RuCuTi2 (Fm-3m)

This crystal was built from RuCuAl2 (Fm-3m) by replacing Al by Ti.

How was it computed?
VASP relaxed the cell in r2SCAN, with PBE PAW potentials (Ti_sv, Cu, Ru_pv), a 500 eV cutoff, Gaussian smearing of 0.1 eV. A copy was also relaxed with the hybrid HSE06 (VASP).

Computing times, on virtual CPUs of a shared Intel Xeon server
Method | k-points | One run
r2SCAN (VASP) | 10×10×10 | 3.3 min on 1 CPU
MS-B86bl (VASP) | 10×10×10 | 4.1 min on 1 CPU
SCAN (VASP) | 10×10×10 | 2.2 min on 2 CPUs
HSE12s (VASP) | 8×8×8 | 6.4 min on 12 CPUs
HSE06 (VASP) | 8×8×8 | 7.1 min on 16 CPUs
One run is the wall time to compute the 4-atom cell from scratch, at fixed geometry with those k-points, plus any analysis of its bands, orbitals and charges, which differs between methods. HSE12s (VASP) takes its exact exchange from every second k-point along each axis. HSE06 (VASP) takes its exact exchange from every second k-point along each axis.

The thermal expansion is from quasi-harmonic theory to first order, for the perfect crystal. Against 74 measured crystals, r2SCAN's mean coefficient was typically 10% off, and one time in ten 30% or more. PBEsol's was no worse, at 9% and 21%. The phonons were computed in supercells, with k-meshes of their own and a smearing of 0.3 eV. The learned potential's expansion is only a rough guide: typically 10% off PBEsol's, and at times a third or more. A metal's electrons add a small part, which the learned potential leaves out. The heat capacity is that of harmonic phonons and any free electrons at the static lattice, with the work of expansion. Against 65 measured crystals, the heat capacity in r2SCAN or PBEsol was typically 1.5% off, and one time in ten 5% or more. HSE06 tends to make a metal's bands too wide and its moments too large, so a GGA is often nearer to measurement.

What does the calculation predict?
Method | Formation energy (eV/atom) | Volume per atom (Å³) | Mean linear thermal expansion coefficient at 300 K (10⁻⁶/K) | Heat capacity at constant pressure at 300 K (J/(K·mol of atoms))
r2SCAN | −0.411 | 14.42 | 9.04 | 24.1
HSE06 | −0.446 | 14.32 | n/a | n/a

It has no band gap in r2SCAN, and the states at the Fermi level are mainly Ti d. It has none in HSE12s or HSE06 either. The machine-learned potential PET-OMAD-S disagrees on the mean linear thermal expansion coefficient at 300 K, giving 12.21 × 10⁻⁶/K.

What is known of its stability?
At 0 K, r2SCAN finds no imaginary vibration at the zone centre.

Where are the atoms?
The crystal is cubic (Fm-3m). Its primitive cell in extended XYZ format, in Å:
4
Lattice="0 3.0664 3.0664 3.0664 0 3.0664 3.0664 3.0664 0" pbc="T T T"
Ti 1.533 1.533 1.533
Ti 4.6 4.6 4.6
Cu 3.066 3.066 3.066
Ru 0 0 0